Relaxed structures: In2B2AsP3

The amount of Cd in In2B2AsP3 was varied, by putting it in place of one In atom (next to 4 P) in cells of 32 and 16 atoms. In each cell the atoms and the lattice relaxed.

Cd substituting for In (next to 4 P) in In2B2AsP3 (Pm), 12.5% Cd, relaxed in r2SCAN (VASP):
32
Lattice="0 4.2604 6.3542 -7.3529 -6.394 0.0023 7.3529 -6.394 0.0023" pbc="T T T"
P 0.019 -10.664 1.136
P 3.657 -4.27 1.134
P -1.838 -7.461 1.167
P 1.836 -7.461 1.17
P -3.616 -4.232 1.199
P -0.06 -4.232 1.199
P -1.838 -1.154 1.163
P 1.84 -1.067 1.168
B -1.838 -7.394 3.109
B 1.842 -7.392 3.111
B -3.686 -4.326 3.115
B 0.01 -4.326 3.115
B 3.695 -4.342 3.068
B 7.335 -4.342 3.068
B -1.838 -0.972 3.075
B 1.834 -0.998 3.109
As -0.003 -8.515 3.745
P -5.531 -5.347 3.736
P -1.838 -5.347 3.744
P 1.855 -5.347 3.736
P 5.515 -5.342 3.68
As 3.68 -2.121 3.743
As -3.676 -2.1 3.761
As -0.001 -2.1 3.761
Cd -1.838 1.047 6.147
In -1.838 -5.334 6.299
In 1.892 -5.343 6.305
In 3.71 -2.16 6.338
In 7.319 -2.16 6.338
In 1.784 1.051 6.302
In -3.678 -2.085 6.355
In 0.001 -2.085 6.355

Cd substituting for In (next to 4 P) in In2B2AsP3 (Pm), 12.5% Cd, relaxed in PBEsol (Quantum ESPRESSO):
32
Lattice="0 4.2157 6.3471 -7.2835 -6.3271 0.0025 7.2835 -6.3271 0.0025" pbc="T T T"
P 0.02 -10.555 1.143
P 3.622 -4.228 1.141
P -1.821 -7.379 1.176
P 1.816 -7.383 1.179
P -3.572 -4.167 1.211
P -0.07 -4.167 1.211
P -1.821 -1.171 1.169
P 1.826 -1.056 1.177
B -1.821 -7.314 3.114
B 1.824 -7.313 3.116
B -3.649 -4.28 3.126
B 0.007 -4.28 3.126
B 3.654 -4.295 3.074
B 7.271 -4.295 3.074
B -1.821 -0.972 3.079
B 1.817 -0.986 3.114
As -0.002 -8.429 3.735
P -5.477 -5.287 3.723
P -1.821 -5.288 3.734
P 1.835 -5.287 3.723
P 5.463 -5.287 3.663
As 3.644 -2.102 3.732
As -3.64 -2.081 3.754
As -0.002 -2.081 3.754
Cd -1.821 1.022 6.11
In -1.821 -5.276 6.28
In 1.873 -5.29 6.281
In -3.645 -2.05 6.342
In 0.003 -2.05 6.342
In 3.681 -2.146 6.322
In 7.244 -2.146 6.322
In 1.769 1.037 6.279

Cd substituting for In (next to 4 P) in In2B2AsP3 (Pm), 25% Cd, relaxed in r2SCAN (VASP):
16
Lattice="-7.2858 0 0 3.6429 6.3382 -0.0006 0 -4.2249 -6.4078" pbc="T T T"
P -3.704 -2.081 -5.214
P 0.061 -2.081 -5.214
P 1.821 0.992 -5.212
P -1.821 1.051 -5.217
B -1.821 1.121 -3.269
B 1.821 1.143 -3.295
B 0.02 4.149 -3.296
B 3.623 4.149 -3.296
P 1.821 3.155 -2.685
As -3.641 0.018 -2.618
As -0.002 0.018 -2.618
P -1.821 3.146 -2.637
Cd 1.821 3.175 -0.224
In -3.623 0.019 -0.009
In -0.02 0.019 -0.009
In -1.821 3.139 -0.047

Cd substituting for In (next to 4 P) in In2B2AsP3 (Pm), 25% Cd, relaxed in PBEsol (Quantum ESPRESSO):
16
Lattice="-7.2105 0 0 3.6052 6.2628 -0.0003 0 -4.1749 -6.404" pbc="T T T"
P -3.685 -2.041 -5.201
P 0.079 -2.041 -5.201
P -1.803 1.036 -5.204
P 1.803 0.956 -5.197
B -1.803 1.108 -3.261
B 1.803 1.121 -3.283
B 0.012 4.103 -3.282
B 3.593 4.103 -3.282
P 1.803 3.119 -2.7
As -3.604 0.013 -2.617
As -0.001 0.013 -2.617
P -1.803 3.113 -2.641
Cd 1.803 3.136 -0.259
In -1.803 3.091 -0.06
In -3.579 0.023 -0.013
In -0.027 0.023 -0.013
